Magnetic moments of Ca2CoNi2Ge2 (Pmma)

The starting structure is that of Ca2Ni3Ge2 (Pmma), with the Ni on one of its sites replaced by Co.

VASP relaxed the atoms and the lattice in PBE, with PBE PAW potentials (Ca_pv, Co, Ni_pv, Ge_d), a 520 eV cutoff, Gaussian smearing of 0.1 eV and 4×3×3 k-points along the computed cell's own vectors. The spins are collinear and spin–orbit coupling is left out, so no moment has an orbital part. An atom's moment is the part within a sphere round it, so the atoms' moments needn't add up to the cell's. In a test, such moments on V to Ni lay typically 0.2 to 0.4 μB from measured ordered moments. In a test, a search of spin orders like the one below ended with antiparallel spins for three in four known antiferromagnets, and with parallel ones for seven in eight ferromagnets.

Computing times, on virtual CPUs of a shared Intel Xeon server
Method | k-points | Work | Runs | Total CPU time
PBE (VASP) | 4×3×3 | 1 cell of 28 atoms, relaxed | 9 | 15 h
A total includes any relaxation, mostly from another method's geometry, and further runs for band edges, spin states, other properties or references, whose cells and meshes can differ.

The PBE formation energy is against the pure elements, each relaxed by the same method, and has no fitted corrections. In a test on known compounds, such values lay typically 0.05 eV per atom from measured enthalpies, and over 0.18 in one case of ten. It doesn't show whether the crystal is stable against other compounds.

The crystal is orthorhombic (Pmma). Its 28-atom cell in fractional coordinates:
a, b, c = 7.06, 8.03, 8.924 Å; α, β, γ = 90°, 90°, 90°
Ca 0.1695 0 0.75
Ca 0.8305 0 0.25
Ca 0.5 0.75 0
Ca 0.5 0.75 0.5
Ca 0.1695 0.5 0.75
Ca 0.8305 0.5 0.25
Ca 0.5 0.25 0
Ca 0.5 0.25 0.5
Co 0.812 0.75 0.75
Co 0.188 0.75 0.25
Co 0.812 0.25 0.75
Co 0.188 0.25 0.25
Ni 0.845 0 0.9257
Ni 0.155 0 0.0743
Ni 0.845 0 0.5743
Ni 0.155 0 0.4257
Ni 0.845 0.5 0.9257
Ni 0.155 0.5 0.0743
Ni 0.845 0.5 0.5743
Ni 0.155 0.5 0.4257
Ge 0.5999 0 0.75
Ge 0.4001 0 0.25
Ge 0 0.75 0
Ge 0 0.75 0.5
Ge 0.5999 0.5 0.75
Ge 0.4001 0.5 0.25
Ge 0 0.25 0
Ge 0 0.25 0.5

Spin moments in μB, in the same order of atoms:
PBE: 0.00 0.00 0.00 0.00 0.00 0.00 0.00 0.00 0.72 −0.72 −0.72 0.72 0.00 0.00 0.00 0.00 0.00 0.00 0.00 0.00 0.00 0.00 0.00 0.00 0.00 0.00 0.00 0.00

Net spin moment of the 28-atom cell: PBE gives 0.00 μB
Formation energy: PBE gives −0.441 eV/atom
Volume: PBE gives 18.07 Å³ per atom

In PBE the state given has antiparallel spins that cancel, and no gap or one of under 0.1 eV. Its spins started with sizes of 2.5 μB on Co. The cell was doubled to hold this order. The crystal was first relaxed from a start with parallel spins, and two other patterns of signs were then tried at that geometry. The lower lay 3 meV per atom of Co below the first state, so it was relaxed in its turn and is the one given. The first had parallel spins, with a net moment of 2.22 μB for this cell. So small a difference leaves the true order open. The relaxation kept the symmetry of the atoms and their starting spins. Any distortions of under 0.02 Å were then averaged out.